Monoclinic BiVSe4 from first principles

This crystal was derived from BiPO4 (P21/m) by replacing O by Se, then replacing P by V, then relaxing it anew from a structure of space group P21.

Method
The geometry is from PBEsol (GPAW, 500 eV cutoff) under symmetry constraints. Single-point runs followed with the hybrid HSEsol (our DFT code). Values from the machine-learned potential PET-OMat-S follow a separate relaxation.

Computing times, on virtual CPUs of a shared Intel Xeon (Granite Rapids) server
Method | k-points | One run
PBEsol (GPAW) | 4×3×4 | 6.5 min on 2 CPUs
HSEsol (our DFT code) | 3×2×3 | not given
PET-OMat-S | n/a | under 1 s on 1 CPU
One run is the wall time to compute the 12-atom cell from scratch, at fixed geometry with those k-points, plus any analysis of its bands, orbitals and charges, which differs between methods.

An atom moved by 1.6 Å as the cell relaxed, so its bonds may not be those that it was built with. The cell relaxed into a higher symmetry, space group 11. The cell's proportions changed by 43% as it relaxed. A machine-learned potential finds that this structure, once disturbed, distorts and gains at least 28 meV per atom. The HSEsol k-mesh misses a band edge, which was reached by a step of 0.33 eV along the PBEsol bands. Spin-orbit coupling is left out of the properties listed below, though the crystal holds Bi.

Structure
The crystal is monoclinic, P21/m (No. 11), with a = 6.204 Å, b = 9.899 Å, c = 6.569 Å, β = 115.2°. Its sites are Se 4f (0.085, 0.063, 0.289), 2e (0.653, 1/4, 0.477), 2e (0.346, 1/4, 0.845); V 2e (0.292, 1/4, 0.476); Bi 2e (0.169, 3/4, 0.041).

Properties
Property | PBEsol | HSEsol | PET-OMat-S
Band gap (eV) | 0.69 | 1.41 | n/a
Formation energy (eV/atom) | −0.315 | n/a | −0.381
Volume per atom (Å³) | 30.42 | n/a | 37.50
Bulk modulus (GPa) | n/a | n/a | 5

In PBEsol the gap is indirect; the valence edge is mainly Se p; the conduction edge is mainly V d. In our DFT code, PBEsol gives a band gap of 0.77 eV. mBJ in the program VASP has no result, as it failed a test of convergence.

Stability
At 0 K, PET-OMat-S finds a vibration that is very soft or unstable.